Relaxed structures: SrCaRu2O6

One point defect at a time was put into SrCaRu2O6: O vacancy (site 2 of 4); O vacancy (site 4 of 4). The perfect cell has 30 atoms. Its lattice was held, and the atoms relaxed.

A neutral O vacancy (site 2 of 4) in SrCaRu2O6 (Amm2), 30-atom cell, relaxed in PBEsol (Quantum ESPRESSO):
{"group": "Amm2", "cell": {"a": 7.308, "b": 9.532, "c": 9.795}, "sites": [["Ca", "2b", 0.5, 0, 0.2586], ["Ca", "4e", 0.5, 0.1685, 0.7473], ["O", "2b", 0.5, 0, 0.9196], ["O", "4c", 0.2111, 0, 0.3775], ["O", "4c", 0.3092, 0, 0.6251], ["O", "4d", 0, 0.1657, 0.5567], ["O", "4e", 0.5, 0.1728, 0.4291], ["O", "8f", 0.2011, 0.1662, 0.8811], ["O", "8f", 0.3007, 0.1631, 0.1241], ["Ru", "4c", 0.265, 0, 0.9978], ["Ru", "8f", 0.2526, 0.1671, 0.5034], ["Sr", "2a", 0, 0, 0.7511], ["Sr", "4d", 0, 0.167, 0.2556]]}

A neutral O vacancy (site 4 of 4) in SrCaRu2O6 (Amm2), 30-atom cell, relaxed in PBEsol (Quantum ESPRESSO):
29
Lattice="4.7658 4.8973 0 4.7658 -4.8973 0 0 0 -7.3084" pbc="T T T"
O 4.766 -4.339 -7.298
Sr 3.136 -2.459 -7.296
Sr 6.395 -2.459 -7.296
O 3.23 0.52 -7.303
O 6.301 0.52 -7.303
Sr 4.766 2.492 -7.293
O 4.766 -1.231 -5.851
O 1.596 -1.2 -5.774
O 7.935 -1.2 -5.774
Ru 3.191 0.003 -5.45
Ru 6.341 0.003 -5.45
Ru 4.766 -4.887 -5.449
O 1.607 1.212 -5.069
O 4.766 1.198 -5.064
O 7.925 1.212 -5.069
Ca 4.766 -2.479 -3.791
O 3.242 -0.693 -3.638
O 6.289 -0.693 -3.638
Ca 3.15 2.508 -3.633
Ca 6.382 2.508 -3.633
O 4.766 4.217 -3.645
O 4.766 1.211 -2.242
O 1.519 1.276 -2.231
O 8.013 1.276 -2.231
Ru 4.766 -4.852 -1.854
Ru 3.249 0.043 -1.862
Ru 6.283 0.043 -1.862
O 1.603 -1.179 -1.515
O 7.928 -1.179 -1.515
